Relaxed structures: CuAgGa2Se4

In CuAgGa2Se4, one Cu atom in 4 was replaced by Pd or Pb. All runs used one cell of 32 atoms, in which the atoms and the lattice relaxed.

Pd substituting for Cu in CuAgGa2Se4 (I-4), 1 in 4, spin-polarized, relaxed in r2SCAN (VASP):
{"group": "I-4", "cell": {"a": 8.279, "c": 21.977}, "sites": [["Ag", "8g", 0.249, 0.75, 0.8744], ["Cu", "2b", 0, 0, 0.5], ["Cu", "2c", 0, 0.5, 0.25], ["Cu", "2d", 0, 0.5, 0.75], ["Ga", "4e", 0, 0, 0.2492], ["Ga", "4f", 0, 0.5, 0.5007], ["Ga", "8g", 0.247, 0.249, 0.3753], ["Pd", "2a", 0, 0, 0], ["Se", "8g", 0.0134, 0.2495, 0.3085], ["Se", "8g", 0.014, 0.7506, 0.5593], ["Se", "8g", 0.0141, 0.7419, 0.0598], ["Se", "8g", 0.0165, 0.2503, 0.8096]]}

Pd substituting for Cu in CuAgGa2Se4 (I-4), 1 in 4, spin-polarized, relaxed in PBEsol (GPAW):
{"group": "I-4", "cell": {"a": 8.146, "c": 22.419}, "sites": [["Ag", "8g", 0.2452, 0.2494, 0.6258], ["Cu", "2b", 0, 0, 0.5], ["Cu", "2c", 0, 0.5, 0.25], ["Cu", "2d", 0, 0.5, 0.75], ["Ga", "4e", 0, 0, 0.2486], ["Ga", "4f", 0, 0.5, 0.0007], ["Ga", "8g", 0.2475, 0.2498, 0.3747], ["Pd", "2a", 0, 0, 0], ["Se", "8g", 0.0078, 0.7482, 0.0616], ["Se", "8g", 0.0098, 0.252, 0.3083], ["Se", "8g", 0.0118, 0.2544, 0.8099], ["Se", "8g", 0.0122, 0.7532, 0.5588]]}

Pb substituting for Cu in CuAgGa2Se4 (I-4), 1 in 4, relaxed in r2SCAN (VASP):
{"group": "I-4", "cell": {"a": 8.362, "c": 22.518}, "sites": [["Ag", "8g", 0.2331, 0.2491, 0.6277], ["Cu", "2b", 0, 0, 0.5], ["Cu", "2c", 0, 0.5, 0.25], ["Cu", "2d", 0, 0.5, 0.75], ["Ga", "4e", 0, 0, 0.2453], ["Ga", "4f", 0, 0.5, 0.5019], ["Ga", "8g", 0.2379, 0.7589, 0.6301], ["Pb", "2a", 0, 0, 0], ["Se", "8g", 0.0106, 0.2446, 0.3043], ["Se", "8g", 0.0149, 0.7157, 0.073], ["Se", "8g", 0.0161, 0.254, 0.81], ["Se", "8g", 0.0185, 0.7568, 0.5586]]}

Pb substituting for Cu in CuAgGa2Se4 (I-4), 1 in 4, relaxed in PBEsol (GPAW):
{"group": "I-4", "cell": {"a": 8.279, "c": 22.64}, "sites": [["Ag", "8g", 0.234, 0.2501, 0.6277], ["Cu", "2b", 0, 0, 0.5], ["Cu", "2c", 0, 0.5, 0.25], ["Cu", "2d", 0, 0.5, 0.75], ["Ga", "4e", 0, 0, 0.2454], ["Ga", "4f", 0, 0.5, 0.5023], ["Ga", "8g", 0.2376, 0.7592, 0.6302], ["Pb", "2a", 0, 0, 0], ["Se", "8g", 0.0059, 0.2478, 0.3048], ["Se", "8g", 0.0114, 0.717, 0.0732], ["Se", "8g", 0.0127, 0.2572, 0.81], ["Se", "8g", 0.0143, 0.7593, 0.5589]]}
